Trigonal Pb4ZnS5 from first principles

This crystal was built from Pb4CdS5 (R-3m) by replacing Cd by Zn.

How was it computed?
VASP relaxed the cell in HSE06, with PBE PAW potentials (S, Zn, Pb_d), a 450 eV cutoff, Gaussian smearing of 0.02 eV, 25% exact exchange screened at 0.2 1/Å, and energies, forces and stresses corrected to twice the k-points along each axis by r2SCAN's change. A copy was also relaxed with r2SCAN (VASP) and the machine-learned potential PET-MAD-S 1.6.

Computing times, on virtual CPUs of a shared Intel Xeon server
Method | k-points | One run
HSE06 (VASP) | 3×3×3 | 7.9 min on 8 CPUs
r2SCAN (VASP) | 7×7×7 | 3.9 min on 8 CPUs
PET-MAD-S 1.6 | n/a | under 1 s on 1 CPU
One run is the wall time to compute the 10-atom cell from scratch, at fixed geometry with those k-points, plus any analysis of its bands, orbitals and charges, which differs between methods. Semilocal runs correct the energies, forces and stresses of HSE06 (VASP) for a coarse k-mesh, and a single run's time leaves them out.

A machine-learned potential finds that this structure, once disturbed, distorts and gains at least 48 meV per atom. Spin-orbit coupling is left out of the properties listed below, though the crystal holds Pb. The formation energy's elemental references include the S8 molecule. The HSE06 k-mesh is coarse, which can put its gap about 0.1 eV off.

What does the calculation predict?
Property | HSE06 | r2SCAN | PET-MAD-S 1.6
Band gap (eV) | 0.64 | 0.47 | n/a
Formation energy (eV/atom) | −0.518 | −0.621 | −0.660
Volume per atom (Å³) | 24.25 | 24.34 | 24.36
Harmonic-mean electron mass (m_e) | n/a | 0.283 | n/a

In HSE06 the gap is indirect; the valence edge is mainly S p and Pb s. SOGGA11 typically makes a semiconductor's gap 1.0 eV too narrow. SOGGA11 in the program VASP disagrees on the band gap, giving 0.00 eV. PBEsol in the program VASP disagrees on the band gap, giving 0.00 eV.

What is known of its stability?
At 0 K, PET-MAD-S 1.6 finds it unstable against strain.

Where are the atoms?
The crystal is trigonal, R-3m (No. 166, hexagonal axes), with a = 4.078 Å, c = 50.520 Å. Its sites are S 3b (0, 0, 1/2), 6c (0, 0, 0.0963), 6c (0, 0, 0.3078); Zn 3a (0, 0, 0); Pb 6c (0, 0, 0.2019), 6c (0, 0, 0.3945).